Relaxed structures: CdZn2Te3

A uniaxial stress strained CdZn2Te3 along [1-100]. Positive strain is tensile. Indices refer to the conventional cell of the ordered crystal (P3m1). On the cubic axes of the simpler crystal in which Zn and Cd aren't told apart, [1-100] is of the type <211>. The atoms and the rest of the lattice relaxed, so that the only stress is the imposed one.

CdZn2Te3 (P3m1), relaxed in LDA (SIESTA):
{"group": "P3m1", "cell": {"a": 4.365, "c": 10.721}, "sites": [["Cd", "1b", "1/3", "2/3", 0.8374], ["Te", "1a", 0, 0, 0.7366], ["Te", "1b", "1/3", "2/3", 0.0954], ["Te", "1c", "2/3", "1/3", 0.4165], ["Zn", "1a", 0, 0, 0.4926], ["Zn", "1c", "2/3", "1/3", 0.1715]]}

CdZn2Te3 (P3m1), -2% uniaxial strain along [1-100], relaxed in PBE (our DFT code):
{"group": "Cm", "cell": {"a": 7.581, "b": 4.501, "c": 11.043, "beta": 90.6}, "sites": [["Cd", "2a", 0.3356, 0, 0.1622], ["Te", "2a", 0.1654, 0.5, 0.5843], ["Te", "2a", 0.332, 0, 0.9046], ["Te", "2a", 0.4992, 0.5, 0.2653], ["Zn", "2a", 0.0007, 0, 0.507], ["Zn", "2a", 0.1672, 0.5, 0.8266]]}

CdZn2Te3 (P3m1), -2% uniaxial strain along [1-100], relaxed in LDA (SIESTA):
{"group": "Cm", "cell": {"a": 7.41, "b": 4.406, "c": 10.766, "beta": 90.72}, "sites": [["Cd", "2a", 0.3359, 0, 0.1618], ["Te", "2a", 0.1655, 0.5, 0.5841], ["Te", "2a", 0.331, 0, 0.9051], ["Te", "2a", 0.4994, 0.5, 0.2641], ["Zn", "2a", 0.0014, 0, 0.507], ["Zn", "2a", 0.1667, 0.5, 0.8279]]}

CdZn2Te3 (P3m1), -1% uniaxial strain along [1-100], relaxed in PBE (our DFT code):
{"group": "Cm", "cell": {"a": 7.658, "b": 4.483, "c": 11.023, "beta": 90.29}, "sites": [["Cd", "2a", 0.3345, 0, 0.1626], ["Te", "2a", 0.166, 0.5, 0.584], ["Te", "2a", 0.3327, 0, 0.9044], ["Te", "2a", 0.4996, 0.5, 0.2649], ["Zn", "2a", 0.0003, 0, 0.5071], ["Zn", "2a", 0.1669, 0.5, 0.8269]]}

CdZn2Te3 (P3m1), -1% uniaxial strain along [1-100], relaxed in LDA (SIESTA):
{"group": "Cm", "cell": {"a": 7.485, "b": 4.385, "c": 10.744, "beta": 90.35}, "sites": [["Cd", "2a", 0.3347, 0, 0.1622], ["Te", "2a", 0.166, 0.5, 0.5838], ["Te", "2a", 0.3323, 0, 0.9048], ["Te", "2a", 0.4997, 0.5, 0.2637], ["Zn", "2a", 0.0006, 0, 0.5072], ["Zn", "2a", 0.1668, 0.5, 0.8282]]}

CdZn2Te3 (P3m1), +1% uniaxial strain along [1-100], relaxed in PBE (our DFT code):
{"group": "Cm", "cell": {"a": 7.813, "b": 4.45, "c": 10.979, "beta": 90.28}, "sites": [["Cd", "2a", 0.1678, 0.5, 0.1634], ["Te", "2a", 0.1661, 0.5, 0.904], ["Te", "2a", 0.3328, 0, 0.5835], ["Te", "2a", 0.4997, 0.5, 0.2642], ["Zn", "2a", 0.0003, 0, 0.5075], ["Zn", "2a", 0.3335, 0, 0.8274]]}

CdZn2Te3 (P3m1), +1% uniaxial strain along [1-100], relaxed in LDA (SIESTA):
{"group": "Cm", "cell": {"a": 7.637, "b": 4.347, "c": 10.696, "beta": 90.32}, "sites": [["Cd", "2a", 0.1679, 0.5, 0.163], ["Te", "2a", 0.1656, 0.5, 0.9043], ["Te", "2a", 0.3328, 0, 0.5832], ["Te", "2a", 0.4997, 0.5, 0.263], ["Zn", "2a", 0.0006, 0, 0.5077], ["Zn", "2a", 0.3333, 0, 0.8288]]}

CdZn2Te3 (P3m1), +2% uniaxial strain along [1-100], relaxed in PBE (our DFT code):
{"group": "Cm", "cell": {"a": 7.89, "b": 4.435, "c": 10.957, "beta": 90.54}, "sites": [["Cd", "2a", 0.1688, 0.5, 0.1639], ["Te", "2a", 0.1655, 0.5, 0.9038], ["Te", "2a", 0.3323, 0, 0.5832], ["Te", "2a", 0.4994, 0.5, 0.2638], ["Zn", "2a", 0.0004, 0, 0.5076], ["Zn", "2a", 0.3336, 0, 0.8276]]}

CdZn2Te3 (P3m1), +2% uniaxial strain along [1-100], relaxed in r2SCAN (our DFT code):
{"group": "Cm", "cell": {"a": 7.805, "b": 4.386, "c": 10.857, "beta": 90.56}, "sites": [["Cd", "2a", 0.169, 0.5, 0.1634], ["Te", "2a", 0.1654, 0.5, 0.9034], ["Te", "2a", 0.3322, 0, 0.5833], ["Te", "2a", 0.4994, 0.5, 0.2645], ["Zn", "2a", 0.0005, 0, 0.5079], ["Zn", "2a", 0.3336, 0, 0.8274]]}

CdZn2Te3 (P3m1), +2% uniaxial strain along [1-100], relaxed in LDA (SIESTA):
{"group": "Cm", "cell": {"a": 7.712, "b": 4.329, "c": 10.67, "beta": 90.61}, "sites": [["Cd", "2a", 0.169, 0.5, 0.1635], ["Te", "2a", 0.1649, 0.5, 0.904], ["Te", "2a", 0.3322, 0, 0.5829], ["Te", "2a", 0.4993, 0.5, 0.2626], ["Zn", "2a", 0.001, 0, 0.508], ["Zn", "2a", 0.3336, 0, 0.8291]]}

CdZn2Te3 (P3m1), +2% uniaxial strain along [1-100], other dimensions held, relaxed in PBE (our DFT code):
{"group": "Cm", "cell": {"a": 7.89, "b": 4.466, "c": 11.001, "beta": 90.0}, "sites": [["Cd", "2a", 0.1689, 0.5, 0.164], ["Te", "2a", 0.1652, 0.5, 0.904], ["Te", "2a", 0.3325, 0, 0.5833], ["Te", "2a", 0.4995, 0.5, 0.2637], ["Zn", "2a", 0.0006, 0, 0.5074], ["Zn", "2a", 0.3332, 0, 0.8275]]}

CdZn2Te3 (P3m1), +2% uniaxial strain along [1-100], other dimensions held, relaxed in LDA (SIESTA):
{"group": "Cm", "cell": {"a": 7.712, "b": 4.365, "c": 10.722, "beta": 90.0}, "sites": [["Cd", "2a", 0.1693, 0.5, 0.1636], ["Te", "2a", 0.1646, 0.5, 0.9042], ["Te", "2a", 0.3323, 0, 0.5829], ["Te", "2a", 0.4997, 0.5, 0.2625], ["Zn", "2a", 0.0009, 0, 0.5077], ["Zn", "2a", 0.3332, 0, 0.829]]}
